Computed properties of Hg4Si3GeSe4 (Cm)

Hg4Si3GeSe4 was built from HgGeSe (Pmn21) by replacing 75% of the Ge by Si in an ordered pattern.

How was it computed?
Our DFT code relaxed the cell in PBEsol, with our DFT code's soft PAW datasets, plane waves to 420 eV, Gaussian smearing of 0.02 eV. A copy was also relaxed with r2SCAN (our DFT code).

Computing times, on virtual CPUs of a shared AMD EPYC server
Method | k-points | One run
PBEsol (our DFT code) | 5×5×4 | 2.5 min on 1 CPU
r2SCAN (our DFT code) | 5×5×4 | 2.4 min on 1 CPU
HSE06 (VASP) | 3×3×2 | not given
One run is the wall time to compute the 12-atom cell from scratch, at fixed geometry with those k-points, plus any analysis of its bands, orbitals and charges, which differs between methods.

Spin-orbit coupling is left out of the properties listed below, though the crystal holds Hg.

Where are the atoms?
data_Hg4Si3GeSe4
_symmetry_space_group_name_H-M 'Cm'
_symmetry_Int_Tables_number 8
_cell_length_a 10.774
_cell_length_b 7.067
_cell_length_c 7.133
_cell_angle_alpha 90
_cell_angle_beta 90.25
_cell_angle_gamma 90
loop_
_atom_site_label
_atom_site_fract_x
_atom_site_fract_y
_atom_site_fract_z
Si1 0.0015 0.2517 0.6261
Si2 0.746 0 0.3848
Ge1 0.2459 0 0.3592
Se1 0.2337 0.2523 0.6284
Se2 0.4898 0 0.3799
Se3 0.9802 0 0.3837
Hg1 0.2433 0.2693 0.053
Hg2 0.4828 0 0.9383
Hg3 0.0015 0 0.939

What does the calculation predict?
Method | Band gap (eV) | Formation energy (eV/atom) | Volume per atom (Å³)
PBEsol | 0.00 | −0.026 | 22.63
r2SCAN | 0.14 | 0.015 | 26.16

It has no band gap in PBEsol. The machine-learned potential SevenNet-0+D3(BJ) has no result, as it relaxes the crystal to another structure.

What is known of its stability?
At 0 K, PBEsol finds it unstable against strain.